Relaxed structures: Nb5Si3

In Nb5Si3, one Nb atom in 20 (8-fold site) was replaced by K, As or Rh. All runs used one cell of 32 atoms, in which the atoms and the lattice relaxed.

Nb5Si3 (P63/mcm), relaxed in GAM (VASP):
{"group": "P6_3/mcm", "cell": {"a": 7.466, "c": 5.173}, "sites": [["Nb", "4d", "1/3", "2/3", 0], ["Nb", "6g", 0, 0.2473, 0.25], ["Si", "6g", 0, 0.3991, 0.75]]}

K substituting for Nb (8-fold site) in Nb5Si3 (P63/mcm), 1 in 20, relaxed in r2SCAN (our DFT code):
{"group": "P312", "cell": {"a": 7.593, "c": 10.601}, "sites": [["K", "1c", "1/3", "2/3", 0], ["Nb", "1d", "1/3", "2/3", 0.5], ["Nb", "1e", "2/3", "1/3", 0], ["Nb", "1f", "2/3", "1/3", 0.5], ["Nb", "2h", "1/3", "2/3", 0.2502], ["Nb", "2i", "2/3", "1/3", 0.2544], ["Nb", "6l", 0.0017, 0.2399, 0.1329], ["Nb", "6l", 0.2534, 0.0021, 0.6223], ["Si", "6l", 0.0012, 0.3935, 0.3765], ["Si", "6l", 0.397, 0.0089, 0.8613]]}

K substituting for Nb (8-fold site) in Nb5Si3 (P63/mcm), 1 in 20, relaxed in PBEsol (our DFT code):
{"group": "P312", "cell": {"a": 7.549, "c": 10.504}, "sites": [["K", "1c", "1/3", "2/3", 0], ["Nb", "1d", "1/3", "2/3", 0.5], ["Nb", "1e", "2/3", "1/3", 0], ["Nb", "1f", "2/3", "1/3", 0.5], ["Nb", "2h", "1/3", "2/3", 0.249], ["Nb", "2i", "2/3", "1/3", 0.254], ["Nb", "6l", 0.0014, 0.2416, 0.131], ["Nb", "6l", 0.2521, 0.0021, 0.623], ["Si", "6l", 0.0014, 0.3938, 0.3761], ["Si", "6l", 0.3964, 0.0085, 0.8636]]}

K substituting for Nb (8-fold site) in Nb5Si3 (P63/mcm), 1 in 20, relaxed in GAM (VASP):
{"group": "P312", "cell": {"a": 7.513, "c": 10.336}, "sites": [["K", "1c", "1/3", "2/3", 0], ["Nb", "1d", "1/3", "2/3", 0.5], ["Nb", "1e", "2/3", "1/3", 0], ["Nb", "1f", "2/3", "1/3", 0.5], ["Nb", "2h", "1/3", "2/3", 0.246], ["Nb", "2i", "2/3", "1/3", 0.253], ["Nb", "6l", 0.0001, 0.2438, 0.1277], ["Nb", "6l", 0.2485, 0.0014, 0.6232], ["Si", "6l", 0.0013, 0.4001, 0.3749], ["Si", "6l", 0.4004, 0.0079, 0.8667]]}

K substituting for Nb (8-fold site) in Nb5Si3 (P63/mcm), 1 in 20, relaxed in r2SCAN+SOC (our DFT code):
{"group": "P312", "cell": {"a": 7.594, "c": 10.605}, "sites": [["K", "1c", "1/3", "2/3", 0], ["Nb", "1d", "1/3", "2/3", 0.5], ["Nb", "1e", "2/3", "1/3", 0], ["Nb", "1f", "2/3", "1/3", 0.5], ["Nb", "2h", "1/3", "2/3", 0.2502], ["Nb", "2i", "2/3", "1/3", 0.2545], ["Nb", "6l", 0.0016, 0.2398, 0.133], ["Nb", "6l", 0.2533, 0.0021, 0.6225], ["Si", "6l", 0.0012, 0.3935, 0.3765], ["Si", "6l", 0.397, 0.0088, 0.8613]]}

K substituting for Nb (8-fold site) in Nb5Si3 (P63/mcm), 1 in 20, relaxed in HSE06 (our DFT code):
{"group": "P312", "cell": {"a": 7.567, "c": 10.551}, "sites": [["K", "1c", "1/3", "2/3", 0], ["Nb", "1d", "1/3", "2/3", 0.5], ["Nb", "1e", "2/3", "1/3", 0], ["Nb", "1f", "2/3", "1/3", 0.5], ["Nb", "2h", "1/3", "2/3", 0.2504], ["Nb", "2i", "2/3", "1/3", 0.2543], ["Nb", "6l", 0.0017, 0.2363, 0.1338], ["Nb", "6l", 0.2545, 0.0022, 0.6224], ["Si", "6l", 0.0011, 0.3931, 0.3767], ["Si", "6l", 0.3979, 0.0084, 0.8615]]}

K substituting for Nb (8-fold site) in Nb5Si3 (P63/mcm), 1 in 20, relaxed in HISS (our DFT code):
{"group": "P312", "cell": {"a": 7.551, "c": 10.52}, "sites": [["K", "1c", "1/3", "2/3", 0], ["Nb", "1d", "1/3", "2/3", 0.5], ["Nb", "1e", "2/3", "1/3", 0], ["Nb", "1f", "2/3", "1/3", 0.5], ["Nb", "2h", "1/3", "2/3", 0.2502], ["Nb", "2i", "2/3", "1/3", 0.2543], ["Nb", "6l", 0.0016, 0.2341, 0.1343], ["Nb", "6l", 0.255, 0.0022, 0.6221], ["Si", "6l", 0.0011, 0.3932, 0.3768], ["Si", "6l", 0.3984, 0.0081, 0.8612]]}

As substituting for Nb (8-fold site) in Nb5Si3 (P63/mcm), 1 in 20, relaxed in r2SCAN (our DFT code):
{"group": "P312", "cell": {"a": 7.581, "c": 10.409}, "sites": [["As", "1c", "1/3", "2/3", 0], ["Nb", "1d", "1/3", "2/3", 0.5], ["Nb", "1e", "2/3", "1/3", 0], ["Nb", "1f", "2/3", "1/3", 0.5], ["Nb", "2h", "1/3", "2/3", 0.2377], ["Nb", "2i", "2/3", "1/3", 0.2533], ["Nb", "6l", 0.0033, 0.2472, 0.1241], ["Nb", "6l", 0.2534, 0.0018, 0.6252], ["Si", "6l", 0.0031, 0.3943, 0.3739], ["Si", "6l", 0.3953, 0.0082, 0.8711]]}

As substituting for Nb (8-fold site) in Nb5Si3 (P63/mcm), 1 in 20, relaxed in PBEsol (our DFT code):
{"group": "P312", "cell": {"a": 7.535, "c": 10.349}, "sites": [["As", "1c", "1/3", "2/3", 0], ["Nb", "1d", "1/3", "2/3", 0.5], ["Nb", "1e", "2/3", "1/3", 0], ["Nb", "1f", "2/3", "1/3", 0.5], ["Nb", "2h", "1/3", "2/3", 0.2383], ["Nb", "2i", "2/3", "1/3", 0.2532], ["Nb", "6l", 0.003, 0.2467, 0.1241], ["Nb", "6l", 0.2522, 0.0017, 0.625], ["Si", "6l", 0.0031, 0.3946, 0.3739], ["Si", "6l", 0.3953, 0.0078, 0.8716]]}

As substituting for Nb (8-fold site) in Nb5Si3 (P63/mcm), 1 in 20, relaxed in GAM (VASP):
{"group": "P312", "cell": {"a": 7.482, "c": 10.234}, "sites": [["As", "1c", "1/3", "2/3", 0], ["Nb", "1d", "1/3", "2/3", 0.5], ["Nb", "1e", "2/3", "1/3", 0], ["Nb", "1f", "2/3", "1/3", 0.5], ["Nb", "2h", "1/3", "2/3", 0.2388], ["Nb", "2i", "2/3", "1/3", 0.2516], ["Nb", "6l", 0.0015, 0.2464, 0.1243], ["Nb", "6l", 0.2485, 0.0008, 0.6254], ["Si", "6l", 0.0022, 0.4002, 0.3736], ["Si", "6l", 0.3999, 0.0047, 0.8748]]}

As substituting for Nb (8-fold site) in Nb5Si3 (P63/mcm), 1 in 20, relaxed in r2SCAN+SOC (our DFT code):
{"group": "P312", "cell": {"a": 7.58, "c": 10.409}, "sites": [["As", "1c", "1/3", "2/3", 0], ["Nb", "1d", "1/3", "2/3", 0.5], ["Nb", "1e", "2/3", "1/3", 0], ["Nb", "1f", "2/3", "1/3", 0.5], ["Nb", "2h", "1/3", "2/3", 0.2376], ["Nb", "2i", "2/3", "1/3", 0.2533], ["Nb", "6l", 0.0033, 0.247, 0.1239], ["Nb", "6l", 0.2534, 0.0018, 0.625], ["Si", "6l", 0.0031, 0.3942, 0.3738], ["Si", "6l", 0.3954, 0.0082, 0.871]]}

As substituting for Nb (8-fold site) in Nb5Si3 (P63/mcm), 1 in 20, relaxed in HSE06 (our DFT code):
{"group": "P312", "cell": {"a": 7.554, "c": 10.357}, "sites": [["As", "1c", "1/3", "2/3", 0], ["Nb", "1d", "1/3", "2/3", 0.5], ["Nb", "1e", "2/3", "1/3", 0], ["Nb", "1f", "2/3", "1/3", 0.5], ["Nb", "2h", "1/3", "2/3", 0.2375], ["Nb", "2i", "2/3", "1/3", 0.2534], ["Nb", "6l", 0.0036, 0.246, 0.1239], ["Nb", "6l", 0.254, 0.0019, 0.6254], ["Si", "6l", 0.003, 0.3936, 0.374], ["Si", "6l", 0.3957, 0.0085, 0.8711]]}

As substituting for Nb (8-fold site) in Nb5Si3 (P63/mcm), 1 in 20, relaxed in HISS (our DFT code):
{"group": "P312", "cell": {"a": 7.534, "c": 10.32}, "sites": [["As", "1c", "1/3", "2/3", 0], ["Nb", "1d", "1/3", "2/3", 0.5], ["Nb", "1e", "2/3", "1/3", 0], ["Nb", "1f", "2/3", "1/3", 0.5], ["Nb", "2h", "1/3", "2/3", 0.2372], ["Nb", "2i", "2/3", "1/3", 0.2535], ["Nb", "6l", 0.0034, 0.2441, 0.1244], ["Nb", "6l", 0.2541, 0.0018, 0.626], ["Si", "6l", 0.0029, 0.3935, 0.3743], ["Si", "6l", 0.3967, 0.0084, 0.8711]]}

Rh substituting for Nb (8-fold site) in Nb5Si3 (P63/mcm), 1 in 20, relaxed in r2SCAN (our DFT code):
{"group": "P312", "cell": {"a": 7.53, "c": 10.474}, "sites": [["Nb", "1d", "1/3", "2/3", 0.5], ["Nb", "1e", "2/3", "1/3", 0], ["Nb", "1f", "2/3", "1/3", 0.5], ["Nb", "2h", "1/3", "2/3", 0.2514], ["Nb", "2i", "2/3", "1/3", 0.2494], ["Nb", "6l", 0.0007, 0.254, 0.6309], ["Nb", "6l", 0.2455, 0.0023, 0.1292], ["Rh", "1c", "1/3", "2/3", 0], ["Si", "6l", 0.0044, 0.3984, 0.8814], ["Si", "6l", 0.3914, 0.0004, 0.3772]]}

Rh substituting for Nb (8-fold site) in Nb5Si3 (P63/mcm), 1 in 20, relaxed in PBEsol (our DFT code):
{"group": "P312", "cell": {"a": 7.485, "c": 10.412}, "sites": [["Nb", "1d", "1/3", "2/3", 0.5], ["Nb", "1e", "2/3", "1/3", 0], ["Nb", "1f", "2/3", "1/3", 0.5], ["Nb", "2h", "1/3", "2/3", 0.2514], ["Nb", "2i", "2/3", "1/3", 0.2492], ["Nb", "6l", 0.0006, 0.2526, 0.6302], ["Nb", "6l", 0.2454, 0.0025, 0.1285], ["Rh", "1c", "1/3", "2/3", 0], ["Si", "6l", 0.0045, 0.3983, 0.8809], ["Si", "6l", 0.392, 0.0004, 0.3767]]}

Rh substituting for Nb (8-fold site) in Nb5Si3 (P63/mcm), 1 in 20, relaxed in GAM (VASP):
{"group": "P312", "cell": {"a": 7.447, "c": 10.309}, "sites": [["Nb", "1d", "1/3", "2/3", 0.5], ["Nb", "1e", "2/3", "1/3", 0], ["Nb", "1f", "2/3", "1/3", 0.5], ["Nb", "2h", "1/3", "2/3", 0.2503], ["Nb", "2i", "2/3", "1/3", 0.2494], ["Nb", "6l", 0.0004, 0.2486, 0.6272], ["Nb", "6l", 0.2461, 0.0016, 0.1263], ["Rh", "1c", "1/3", "2/3", 0], ["Si", "6l", 0.0028, 0.4015, 0.8791], ["Si", "6l", 0.3985, 0.0001, 0.3757]]}

Rh substituting for Nb (8-fold site) in Nb5Si3 (P63/mcm), 1 in 20, relaxed in r2SCAN+SOC (our DFT code):
{"group": "P312", "cell": {"a": 7.529, "c": 10.475}, "sites": [["Nb", "1d", "1/3", "2/3", 0.5], ["Nb", "1e", "2/3", "1/3", 0], ["Nb", "1f", "2/3", "1/3", 0.5], ["Nb", "2h", "1/3", "2/3", 0.2514], ["Nb", "2i", "2/3", "1/3", 0.2494], ["Nb", "6l", 0.0006, 0.2538, 0.6309], ["Nb", "6l", 0.2455, 0.0024, 0.129], ["Rh", "1c", "1/3", "2/3", 0], ["Si", "6l", 0.0045, 0.3984, 0.8813], ["Si", "6l", 0.3915, 0.0004, 0.3771]]}

Rh substituting for Nb (8-fold site) in Nb5Si3 (P63/mcm), 1 in 20, relaxed in HSE06 (our DFT code):
{"group": "P312", "cell": {"a": 7.502, "c": 10.428}, "sites": [["Nb", "1d", "1/3", "2/3", 0.5], ["Nb", "1e", "2/3", "1/3", 0], ["Nb", "1f", "2/3", "1/3", 0.5], ["Nb", "2h", "1/3", "2/3", 0.252], ["Nb", "2i", "2/3", "1/3", 0.2493], ["Nb", "6l", 0.001, 0.2547, 0.6321], ["Nb", "6l", 0.2441, 0.0025, 0.1302], ["Rh", "1c", "1/3", "2/3", 0], ["Si", "6l", 0.0046, 0.3988, 0.8813], ["Si", "6l", 0.391, 0.0007, 0.3775]]}

Rh substituting for Nb (8-fold site) in Nb5Si3 (P63/mcm), 1 in 20, relaxed in HISS (our DFT code):
{"group": "P312", "cell": {"a": 7.483, "c": 10.398}, "sites": [["Nb", "1d", "1/3", "2/3", 0.5], ["Nb", "1e", "2/3", "1/3", 0], ["Nb", "1f", "2/3", "1/3", 0.5], ["Nb", "2h", "1/3", "2/3", 0.2521], ["Nb", "2i", "2/3", "1/3", 0.2495], ["Nb", "6l", 0.0011, 0.2548, 0.6329], ["Nb", "6l", 0.2425, 0.0026, 0.1305], ["Rh", "1c", "1/3", "2/3", 0], ["Si", "6l", 0.0046, 0.4, 0.8813], ["Si", "6l", 0.391, 0.0007, 0.3777]]}
